Computed properties of C14H14N4Se6 (P-1)

This crystal was derived from C14H14N4O6 (P-1) by replacing O by Se.

How was it computed?
Our DFT code relaxed the cell in r2SCAN+D3(BJ), with our DFT code's soft PAW datasets, plane waves to 500 eV, Gaussian smearing of 0.1 eV. A copy was also relaxed with the hybrid HSE06+D3(BJ) (our DFT code).

Computing times, on virtual CPUs of a shared AMD EPYC server
Method | k-points | One run
r2SCAN+D3(BJ) (our DFT code) | 8×4×3 | 2.1 min on 2 CPUs
r2SCAN+D3(BJ) (VASP) | 8×4×3 | not given
r2SCAN (our DFT code) | 8×4×3 | 72 s on 2 CPUs
HSE06+D3(BJ) (our DFT code) | 8×4×3 | 2.1 min on 8 CPUs
One run is the wall time to compute the 38-atom cell from scratch, at fixed geometry with those k-points, plus any analysis of its bands, orbitals and charges, which differs between methods.

An atom moved by 1.0 Å as the cell relaxed, so its bonds may not be those that it was built with. The cell's proportions changed by 62% as it relaxed. The formation energy's elemental references include diamond-cubic C. HSE06+D3(BJ) (our DFT code): In tests on layered crystals, this functional made a layer's own lattice about 1% too small, and put the layers about 3% too close. HSE06+D3(BJ) tends to make a metal's bands too wide and its moments too large, so a GGA is often nearer to measurement. The density of states is a broadened average over interpolated bands, and can be 20% or more from the value at the Fermi level itself.

Where are the atoms?
data_C14H14N4Se6
_symmetry_space_group_name_H-M 'P-1'
_symmetry_Int_Tables_number 2
_cell_length_a 3.102
_cell_length_b 9.751
_cell_length_c 14.185
_cell_angle_alpha 97.59
_cell_angle_beta 95.5
_cell_angle_gamma 90.02
loop_
_atom_site_label
_atom_site_fract_x
_atom_site_fract_y
_atom_site_fract_z
H1 0.0637 0.6739 0.3468
H2 0.0632 0.4667 0.4104
H3 0.9285 0.2482 0.306
H4 0.7723 0.4865 0.067
H5 0.0827 0.3036 0.8153
H6 0.6449 0.0122 0.097
H7 0.7227 0.0932 0.2132
C1 0.5227 0.0601 0.5312
C2 0.0059 0.5369 0.666
C3 0.0841 0.6571 0.7261
C4 0.8343 0.3454 0.1738
C5 0.8338 0.4771 0.1421
C6 0.087 0.4061 0.7946
C7 0.7477 0.2207 0.1092
N1 0.011 0.4139 0.6999
N2 0.7325 0.0992 0.1427
Se1 0.5158 0.235 0.4886
Se2 0.5899 0.0641 0.6654
Se3 0.3235 0.7789 0.0226

What does the calculation predict?
Property | r2SCAN+D3(BJ) | HSE06+D3(BJ)
Formation energy (eV/atom) | 0.045 | 0.086
Volume per atom (Å³) | 11.14 | 10.86
Density of states within 0.4 eV of E_F (states/eV per atom) | 0.13 | 0.10

It has no band gap in r2SCAN+D3(BJ), and the states at the Fermi level are mainly Se p. It has none in HSE06+D3(BJ) either.

What is known of its stability?
In r2SCAN+D3(BJ) it is unstable against its elements.